Relaxed structures: LaGaO3

In LaGaO3, a fraction x of the La atoms was replaced by Y. Every composition used one cell of 10 atoms with 2 of these sites, and the atoms and the lattice relaxed.

LaGaO3 (R-3c), relaxed in HSE06 (our DFT code):
{"group": "R-3c", "cell": {"a": 5.526, "c": 13.319}, "sites": [["Ga", "6b", 0, 0, 0], ["La", "6a", 0, 0, 0.25], ["O", "18e", 0, 0.4359, 0.25]]}

LaGaO3 (R-3c), relaxed in SCAN+rVV10 (VASP):
{"group": "R-3c", "cell": {"a": 5.521, "c": 13.335}, "sites": [["Ga", "6b", 0, 0, 0], ["La", "6a", 0, 0, 0.25], ["O", "18e", 0, 0.4366, 0.25]]}

LaGaO3 (R-3c), relaxed in LDA (CP2K):
{"group": "R-3c", "cell": {"a": 5.503, "c": 13.196}, "sites": [["Ga", "6b", 0, 0, 0], ["La", "6a", 0, 0, 0.25], ["O", "18e", 0, 0.4366, 0.25]]}

LaYGa2O6 (R32), unstable to distortion according to a learned potential, relaxed in HSE06 (our DFT code):
{"group": "R32", "cell": {"a": 5.473, "c": 13.141}, "sites": [["Ga", "6c", 0, 0, 0.2501], ["La", "3b", 0, 0, 0.5], ["O", "9d", 0, 0.4089, 0], ["O", "9e", 0, 0.5688, 0.5], ["Y", "3a", 0, 0, 0]]}

LaYGa2O6 (R32), unstable to distortion according to a learned potential, relaxed in WC (GPAW):
{"group": "R32", "cell": {"a": 5.514, "c": 13.149}, "sites": [["Ga", "6c", 0, 0, 0.2505], ["La", "3b", 0, 0, 0.5], ["O", "9d", 0, 0.4032, 0], ["O", "9e", 0, 0.5737, 0.5], ["Y", "3a", 0, 0, 0]]}

LaYGa2O6 (R32), unstable to distortion according to a learned potential, relaxed in SCAN+rVV10 (VASP):
{"group": "R32", "cell": {"a": 5.473, "c": 13.119}, "sites": [["Ga", "6c", 0, 0, 0.2504], ["La", "3b", 0, 0, 0.5], ["O", "9d", 0, 0.41, 0], ["O", "9e", 0, 0.5683, 0.5], ["Y", "3a", 0, 0, 0]]}

LaYGa2O6 (R32), unstable to distortion according to a learned potential, relaxed in rSCAN (GPAW):
{"group": "R32", "cell": {"a": 5.5, "c": 13.184}, "sites": [["Ga", "6c", 0, 0, 0.2504], ["La", "3b", 0, 0, 0.5], ["O", "9d", 0, 0.4068, 0], ["O", "9e", 0, 0.5698, 0.5], ["Y", "3a", 0, 0, 0]]}

LaYGa2O6 (R32), unstable to distortion according to a learned potential, relaxed in LDA (CP2K):
{"group": "R32", "cell": {"a": 5.45, "c": 12.988}, "sites": [["Ga", "6c", 0, 0, 0.2502], ["La", "3b", 0, 0, 0.5], ["O", "9d", 0, 0.4071, 0], ["O", "9e", 0, 0.5686, 0.5], ["Y", "3a", 0, 0, 0]]}

YGaO3 (R-3c), unstable to distortion according to a learned potential, relaxed in HSE06 (our DFT code):
{"group": "R-3c", "cell": {"a": 5.419, "c": 12.899}, "sites": [["Ga", "6b", 0, 0, 0], ["O", "18e", 0, 0.4071, 0.25], ["Y", "6a", 0, 0, 0.25]]}

YGaO3 (R-3c), unstable to distortion according to a learned potential, relaxed in WC (GPAW):
{"group": "R-3c", "cell": {"a": 5.463, "c": 12.899}, "sites": [["Ga", "6b", 0, 0, 0], ["O", "18e", 0, 0.4015, 0.25], ["Y", "6a", 0, 0, 0.25]]}

YGaO3 (R-3c), unstable to distortion according to a learned potential, relaxed in SCAN+rVV10 (VASP):
{"group": "R-3c", "cell": {"a": 5.423, "c": 12.84}, "sites": [["Ga", "6b", 0, 0, 0], ["O", "18e", 0, 0.408, 0.25], ["Y", "6a", 0, 0, 0.25]]}

YGaO3 (R-3c), unstable to distortion according to a learned potential, relaxed in rSCAN (GPAW):
{"group": "R-3c", "cell": {"a": 5.445, "c": 12.922}, "sites": [["Ga", "6b", 0, 0, 0], ["O", "18e", 0, 0.4046, 0.25], ["Y", "6a", 0, 0, 0.25]]}

YGaO3 (R-3c), unstable to distortion according to a learned potential, relaxed in LDA (CP2K):
{"group": "R-3c", "cell": {"a": 5.397, "c": 12.704}, "sites": [["Ga", "6b", 0, 0, 0], ["O", "18e", 0, 0.4051, 0.25], ["Y", "6a", 0, 0, 0.25]]}
